Relaxed structures: Ga2AlP2As

In Ga2AlP2As, every As atom was replaced by N or Sb. Each began in the structure of Ga2AlP2As, and the atoms and the lattice relaxed within its symmetry.

Ga2AlP2As (Cm), relaxed in vdW-DF (SIESTA):
{"group": "Cm", "cell": {"a": 13.319, "b": 4.016, "c": 5.679, "beta": 115.2}, "sites": [["Al", "2a", 0.3381, 0, 0.345], ["As", "2a", 0.1682, 0, 0.9211], ["Ga", "2a", 0.1667, 0.5, 0.6548], ["Ga", "2a", 0.4951, 0.5, 0.0005], ["P", "2a", 0.3342, 0.5, 0.579], ["P", "2a", 0.4977, 0, 0.2497]]}

Ga2AlP2N (Cm), relaxed in PBEsol (VASP):
{"group": "Cm", "cell": {"a": 12.026, "b": 3.626, "c": 5.071, "beta": 114.7}, "sites": [["Al", "2a", 0.3097, 0, 0.3419], ["Ga", "2a", 0.0211, 0, 0.0482], ["Ga", "2a", 0.1674, 0.5, 0.6181], ["N", "2a", 0.1683, 0, 0.4149], ["P", "2a", 0.0023, 0.5, 0.7481], ["P", "2a", 0.3311, 0.5, 0.0789]]}

Ga2AlP2N (Cm), relaxed in vdW-DF (SIESTA):
{"group": "Cm", "cell": {"a": 12.321, "b": 3.743, "c": 5.218, "beta": 114.77}, "sites": [["Al", "2a", 0.3105, 0, 0.3396], ["Ga", "2a", 0.0202, 0, 0.0452], ["Ga", "2a", 0.1678, 0.5, 0.6222], ["N", "2a", 0.1702, 0, 0.4118], ["P", "2a", 0.0002, 0.5, 0.7454], ["P", "2a", 0.331, 0.5, 0.0858]]}

Ga2AlP2Sb (Cm), relaxed in PBEsol (VASP):
{"group": "Cm", "cell": {"a": 13.278, "b": 4.008, "c": 5.666, "beta": 115.16}, "sites": [["Al", "2a", 0.1528, 0.5, 0.6331], ["Ga", "2a", 0.013, 0, 0.9959], ["Ga", "2a", 0.3341, 0, 0.3712], ["P", "2a", 0.0025, 0.5, 0.7538], ["P", "2a", 0.1641, 0, 0.4136], ["Sb", "2a", 0.3335, 0.5, 0.0824]]}

Ga2AlP2Sb (Cm), relaxed in vdW-DF (SIESTA):
{"group": "Cm", "cell": {"a": 13.68, "b": 4.127, "c": 5.833, "beta": 115.1}, "sites": [["Al", "2a", 0.3467, 0, 0.3655], ["Ga", "2a", 0.1663, 0.5, 0.6312], ["Ga", "2a", 0.4871, 0.5, 0.0029], ["P", "2a", 0.3361, 0.5, 0.5811], ["P", "2a", 0.4958, 0, 0.2482], ["Sb", "2a", 0.168, 0, 0.921]]}

Ga2AlP2Sb (Cm), held on the lattice of Ga2AlP2As, relaxed in PBEsol (VASP):
{"group": "Cm", "cell": {"a": 12.947, "b": 3.906, "c": 5.519, "beta": 115.21}, "sites": [["Al", "2a", 0.3478, 0, 0.3682], ["Ga", "2a", 0.1659, 0.5, 0.6274], ["Ga", "2a", 0.4865, 0.5, 0.0044], ["P", "2a", 0.3358, 0.5, 0.5858], ["P", "2a", 0.4975, 0, 0.2449], ["Sb", "2a", 0.1665, 0, 0.9193]]}

Ga2AlP2Sb (Cm), held on the lattice of Ga2AlP2As, relaxed in vdW-DF (SIESTA):
{"group": "Cm", "cell": {"a": 13.32, "b": 4.017, "c": 5.68, "beta": 115.21}, "sites": [["Al", "2a", 0.3471, 0, 0.3668], ["Ga", "2a", 0.1664, 0.5, 0.6294], ["Ga", "2a", 0.4867, 0.5, 0.0036], ["P", "2a", 0.3361, 0.5, 0.5813], ["P", "2a", 0.4959, 0, 0.247], ["Sb", "2a", 0.1678, 0, 0.9218]]}
